Crystal record: VCoFe (P4/nmm)

VCoFe was built from VCrFe (P4/nmm) by replacing Cr by Co.

How was it computed?
The geometry is from PBEsol (VASP, 500 eV cutoff) under symmetry constraints. Values from the machine-learned potential MACE-MPA-0 follow a separate relaxation.

Computing times, on virtual CPUs of a shared Intel Xeon server
Method | k-points | One run
PBEsol (VASP) | 13×13×5 | not given
LAK (VASP) | 13×13×5 | not given
MACE-MPA-0 | n/a | under 1 s on 1 CPU
PBEsol+DMFT (w2dynamics) | 18×18×6 | 13 min on 8 CPUs
One run is the wall time to compute the 6-atom cell from scratch, at fixed geometry with those k-points, plus any analysis of its bands, orbitals and charges, which differs between methods. DMFT's k-points and times are for primitive cells, which can have fewer atoms, and one run covers its bands and all the iterations of its loop.

The anisotropy is the energy with the spins across an axis, as a mean over such directions, less that with them along it. Here that axis is the crystal's main axis of symmetry. It is the spin-orbit part alone, with no dipolar or shape energy, for a perfectly ordered crystal at 0 K, from the magnetic force theorem on a finer k-mesh than the one listed (in the first method, 22×22×8). In tests on 17 metals, PBEsol gave the measured sign for 16, but came within a factor of two for only 10. Bulk VCoFe was computed with parallel spins. At its relaxed geometry under PBEsol, the lower of two antiparallel starts ends within 15 meV per magnetic atom, so the true order is left open.

Where are the atoms?
The crystal is tetragonal (P4/nmm). Its primitive cell in JSON:
{"lattice_angstrom": [[2.8876, 0.0, 0.0], [0.0, 2.8876, 0.0], [0.0, 0.0, 8.0681]], "species": ["V", "V", "Co", "Co", "Fe", "Fe"], "fractional": [[0.5, 0.0, 0.2592], [0.0, 0.5, 0.7408], [0.5, 0.0, 0.5925], [0.0, 0.5, 0.4075], [0.5, 0.0, 0.9169], [0.0, 0.5, 0.0831]]}

What does the calculation predict?
Property | PBEsol | MACE-MPA-0
Formation energy (eV/atom) | −0.104 | −0.056
Spin moment per atom (μB) | 0.74 | n/a
Volume per atom (Å³) | 11.21 | 11.88
Magnetocrystalline anisotropy (positive for an easy axis), in meV/atom | −0.006 | n/a

It has no band gap in PBEsol, and the states at the Fermi level are mainly Co d and V d. Dynamical mean-field theory (PBEsol+DMFT in w2dynamics; U = 7.3 eV and J = 0.88 eV on Co d; U = 6.6 eV and J = 0.82 eV on Fe d; U = 4.9 eV and J = 0.64 eV on V d) describes the paramagnet at 600 K. Such results depend on U and J. The paramagnet is a metal whose quasiparticles are damped, so its mass enhancement is rough. It has a mass enhancement of 2.7 and unscreened d moments of up to 1.3 μB.

What is known of its stability?
At 0 K, MACE-MPA-0 finds no imaginary vibration in a supercell of 24 atoms.